Relaxed structures: PtSn4

Films of PtSn4 with (001) faces were cut to different thicknesses. Each has the bulk's composition, and bare surfaces. The in-plane lattice was held at the bulk's, and all atoms relaxed.

The (001) surface of PtSn4 (Ccce), 6.5 Å film, relaxed in PBE (VASP):
10
Lattice="6.6512 0.0001 0 -3.2133 5.6937 0 0 0 18.4395" pbc="T T F"
Sn 0.203 2.369 6.711
Sn 3.235 3.325 6.711
Pt 0 0 7.9
Sn 4.281 1.149 8.471
Sn -0.843 4.545 8.471
Sn 0.764 1.698 9.968
Sn 2.674 3.996 9.968
Pt -1.607 2.847 10.54
Sn 4.841 0.478 11.728
Sn -1.403 5.216 11.728

The (001) surface of PtSn4 (Ccce), 9.8 Å film, relaxed in PBE (VASP):
15
Lattice="6.6512 0.0001 0 -3.2133 5.6937 0 0 0 21.7057" pbc="T T F"
Sn 0.196 2.31 6.569
Sn 3.242 3.384 6.569
Pt 0 0 7.887
Sn 4.277 1.254 8.535
Sn -0.839 4.439 8.535
Sn 0.715 1.757 9.854
Sn 2.723 3.936 9.854
Pt -1.607 2.847 10.853
Sn 4.777 0.296 11.852
Sn -1.339 5.398 11.852
Sn 0.154 2.681 13.17
Sn 3.284 3.013 13.17
Pt 0 0 13.818
Sn 4.572 1.026 15.136
Sn -1.135 4.668 15.136
